Relaxed structures: GaSe

A second layer was laid on a sheet of GaSe, in different stackings. The atoms and the in-plane lattice relaxed, and the threefold axis kept the layers from sliding.

A sheet of GaSe, relaxed in HSE06+D3 (VASP):
4
Lattice="3.7716 0 0 -1.8858 3.2663 0 0 0 17.7918" pbc="T T F"
Se 1.886 1.089 6.523
Ga 0 0 7.673
Ga 0 0 10.118
Se 0 2.178 11.269

A sheet of GaSe, relaxed in rev-vdW-DF2 (Quantum ESPRESSO):
4
Lattice="3.7866 0 0 -1.8933 3.2793 0 0 0 17.7918" pbc="T T F"
Se 1.893 1.093 6.511
Ga 0 0 7.676
Ga 0 0 10.116
Se 0 2.186 11.281

A sheet of GaSe, relaxed in r2SCAN+D3(BJ) (VASP):
4
Lattice="3.7622 0 0 -1.8811 3.2582 0 0 0 17.7918" pbc="T T F"
Se 1.881 1.086 6.527
Ga 0 0 7.682
Ga 0 0 10.109
Se 0 2.172 11.264

A sheet of GaSe, relaxed in LDA (GPAW):
4
Lattice="3.726 0 0 -1.863 3.2268 0 0 0 17.7918" pbc="T T F"
Se 1.863 1.076 6.527
Ga 0 0 7.693
Ga 0 0 10.098
Se 0 2.151 11.265

A sheet of GaSe, relaxed in r2SCAN+D4 (VASP):
4
Lattice="3.7652 0 0 -1.8826 3.2608 0 0 0 17.7918" pbc="T T F"
Se 1.883 1.087 6.528
Ga 0 0 7.682
Ga 0 0 10.11
Se 0 2.174 11.264

A sheet of GaSe, two layers, parallel, Se over Se, relaxed in HSE06+D3 (VASP):
8
Lattice="3.7659 0 0 -1.8829 3.2613 0 0 0 26.2914" pbc="T T F"
Se 1.883 1.087 6.396
Ga 0 0 7.549
Ga 0 0 9.993
Se 0 2.174 11.145
Se 0 2.174 15.147
Ga 1.883 1.087 16.299
Ga 1.883 1.087 18.743
Se 0 0 19.896

A sheet of GaSe, two layers, parallel, Se over Se, relaxed in rev-vdW-DF2 (Quantum ESPRESSO):
8
Lattice="3.7872 0 0 -1.8936 3.2798 0 0 0 26.2914" pbc="T T F"
Se 1.894 1.093 6.428
Ga 0 0 7.592
Ga 0 0 10.031
Se 0 2.187 11.198
Se 0 2.187 15.094
Ga 1.894 1.093 16.26
Ga 1.894 1.093 18.699
Se 0 0 19.864

A sheet of GaSe, two layers, parallel, Se over Se, relaxed in r2SCAN+D3(BJ) (VASP):
8
Lattice="3.7605 0 0 -1.8802 3.2567 0 0 0 26.2914" pbc="T T F"
Se 1.88 1.086 6.444
Ga 0 0 7.6
Ga 0 0 10.024
Se 0 2.171 11.179
Se 0 2.171 15.112
Ga 1.88 1.086 16.267
Ga 1.88 1.086 18.692
Se 0 0 19.847

A sheet of GaSe, two layers, parallel, Se over Se, relaxed in LDA (GPAW):
8
Lattice="3.7264 0 0 -1.8632 3.2272 0 0 0 26.2914" pbc="T T F"
Se 1.863 1.076 6.493
Ga 0 0 7.66
Ga 0 0 10.066
Se 0 2.151 11.235
Se 0 2.151 15.056
Ga 1.863 1.076 16.225
Ga 1.863 1.076 18.632
Se 0 0 19.798

A sheet of GaSe, two layers, parallel, Se over Se, relaxed in r2SCAN+D4 (VASP):
8
Lattice="3.7628 0 0 -1.8814 3.2586 0 0 0 26.2914" pbc="T T F"
Se 1.881 1.086 6.417
Ga 0 0 7.572
Ga 0 0 9.995
Se 0 2.172 11.15
Se 0 2.172 15.141
Ga 1.881 1.086 16.296
Ga 1.881 1.086 18.719
Se 0 0 19.874

A sheet of GaSe, two layers, parallel, Se over a deeper Se, relaxed in HSE06+D3 (VASP):
8
Lattice="3.7728 0 0 -1.8864 3.2673 0 0 0 25.5914" pbc="T T F"
Se 1.886 1.089 6.336
Ga 0 0 7.486
Ga 0 0 9.933
Se 0 2.178 11.079
Se 1.886 1.089 14.513
Ga 0 0 15.659
Ga 0 0 18.105
Se 0 2.178 19.255

A sheet of GaSe, two layers, parallel, Se over a deeper Se, relaxed in rev-vdW-DF2 (Quantum ESPRESSO):
8
Lattice="3.7927 0 0 -1.8963 3.2846 0 0 0 25.5914" pbc="T T F"
Se 1.896 1.095 6.42
Ga 0 0 7.581
Ga 0 0 10.021
Se 0 2.19 11.184
Se 1.896 1.095 14.408
Ga 0 0 15.57
Ga 0 0 18.01
Se 0 2.19 19.171

A sheet of GaSe, two layers, parallel, Se over a deeper Se, relaxed in r2SCAN+D3(BJ) (VASP):
8
Lattice="3.765 0 0 -1.8825 3.2606 0 0 0 25.5914" pbc="T T F"
Se 1.883 1.087 6.428
Ga 0 0 7.581
Ga 0 0 10.006
Se 0 2.174 11.157
Se 1.883 1.087 14.434
Ga 0 0 15.585
Ga 0 0 18.011
Se 0 2.174 19.164

A sheet of GaSe, two layers, parallel, Se over a deeper Se, relaxed in LDA (GPAW):
8
Lattice="3.7338 0 0 -1.8669 3.2336 0 0 0 25.5914" pbc="T T F"
Se 1.867 1.078 6.538
Ga 0 0 7.7
Ga 0 0 10.106
Se 0 2.156 11.271
Se 1.867 1.078 14.32
Ga 0 0 15.485
Ga 0 0 17.891
Se 0 2.156 19.054

A sheet of GaSe, two layers, parallel, Se over a deeper Se, relaxed in r2SCAN+D4 (VASP):
8
Lattice="3.7713 0 0 -1.8857 3.266 0 0 0 25.5914" pbc="T T F"
Se 1.886 1.089 6.488
Ga 0 0 7.639
Ga 0 0 10.06
Se 0 2.177 11.204
Se 1.886 1.089 14.388
Ga 0 0 15.532
Ga 0 0 17.952
Se 0 2.177 19.103

A sheet of GaSe, two layers, turned 180°, Se over Se, relaxed in HSE06+D3 (VASP):
8
Lattice="3.7693 0 0 -1.8847 3.2643 0 0 0 26.2914" pbc="T T F"
Se 1.885 1.088 6.402
Ga 0 0 7.553
Ga 0 0 9.998
Se 0 2.176 11.148
Se 0 2.176 15.143
Ga 0 0 16.294
Ga 0 0 18.738
Se 1.885 1.088 19.89

A sheet of GaSe, two layers, turned 180°, Se over Se, relaxed in rev-vdW-DF2 (Quantum ESPRESSO):
8
Lattice="3.7866 0 0 -1.8933 3.2793 0 0 0 26.2914" pbc="T T F"
Se 1.893 1.093 6.419
Ga 0 0 7.584
Ga 0 0 10.024
Se 0 2.186 11.191
Se 0 2.186 15.1
Ga 0 0 16.267
Ga 0 0 18.707
Se 1.893 1.093 19.872

A sheet of GaSe, two layers, turned 180°, Se over Se, relaxed in r2SCAN+D3(BJ) (VASP):
8
Lattice="3.7602 0 0 -1.8801 3.2565 0 0 0 26.2914" pbc="T T F"
Se 1.88 1.085 6.436
Ga 0 0 7.591
Ga 0 0 10.017
Se 0 2.171 11.173
Se 0 2.171 15.119
Ga 0 0 16.274
Ga 0 0 18.7
Se 1.88 1.085 19.856

A sheet of GaSe, two layers, turned 180°, Se over Se, relaxed in LDA (GPAW):
8
Lattice="3.7268 0 0 -1.8634 3.2275 0 0 0 26.2914" pbc="T T F"
Se 1.863 1.076 6.489
Ga 0 0 7.655
Ga 0 0 10.06
Se 0 2.152 11.229
Se 0 2.152 15.062
Ga 0 0 16.231
Ga 0 0 18.637
Se 1.863 1.076 19.803

A sheet of GaSe, two layers, turned 180°, Se over Se, relaxed in r2SCAN+D4 (VASP):
8
Lattice="3.763 0 0 -1.8815 3.2588 0 0 0 26.2914" pbc="T T F"
Se 1.881 1.086 6.42
Ga 0 0 7.575
Ga 0 0 9.997
Se 0 2.173 11.152
Se 0 2.173 15.139
Ga 0 0 16.294
Ga 0 0 18.716
Se 1.881 1.086 19.871

A sheet of GaSe, two layers, turned 180°, Se over a deeper Se, relaxed in HSE06+D3 (VASP):
8
Lattice="3.7717 0 0 -1.8859 3.2664 0 0 0 25.5914" pbc="T T F"
Se 1.886 1.089 6.33
Ga 0 0 7.48
Ga 0 0 9.925
Se 0 2.178 11.071
Se 1.886 1.089 14.52
Ga 0 2.178 15.667
Ga 0 2.178 18.111
Se 0 0 19.261

A sheet of GaSe, two layers, turned 180°, Se over a deeper Se, relaxed in rev-vdW-DF2 (Quantum ESPRESSO):
8
Lattice="3.7919 0 0 -1.896 3.2839 0 0 0 25.5914" pbc="T T F"
Se 1.896 1.095 6.428
Ga 0 0 7.59
Ga 0 0 10.029
Se 0 2.189 11.191
Se 1.896 1.095 14.4
Ga 0 2.189 15.563
Ga 0 2.189 18.002
Se 0 0 19.163

A sheet of GaSe, two layers, turned 180°, Se over a deeper Se, relaxed in r2SCAN+D3(BJ) (VASP):
8
Lattice="3.7641 0 0 -1.882 3.2598 0 0 0 25.5914" pbc="T T F"
Se 1.882 1.087 6.428
Ga 0 0 7.582
Ga 0 0 10.007
Se 0 2.173 11.158
Se 1.882 1.087 14.433
Ga 0 2.173 15.584
Ga 0 2.173 18.01
Se 0 0 19.163

A sheet of GaSe, two layers, turned 180°, Se over a deeper Se, relaxed in LDA (GPAW):
8
Lattice="3.7325 0 0 -1.8662 3.2324 0 0 0 25.5914" pbc="T T F"
Se 1.866 1.077 6.54
Ga 0 0 7.703
Ga 0 0 10.11
Se 0 2.155 11.275
Se 1.866 1.077 14.316
Ga 0 2.155 15.482
Ga 0 2.155 17.888
Se 0 0 19.051

A sheet of GaSe, two layers, turned 180°, Se over a deeper Se, relaxed in r2SCAN+D4 (VASP):
8
Lattice="3.7656 0 0 -1.8828 3.2611 0 0 0 25.5914" pbc="T T F"
Se 1.883 1.087 6.415
Ga 0 0 7.568
Ga 0 0 9.99
Se 0 2.174 11.142
Se 1.883 1.087 14.448
Ga 0 2.174 15.6
Ga 0 2.174 18.024
Se 0 0 19.178
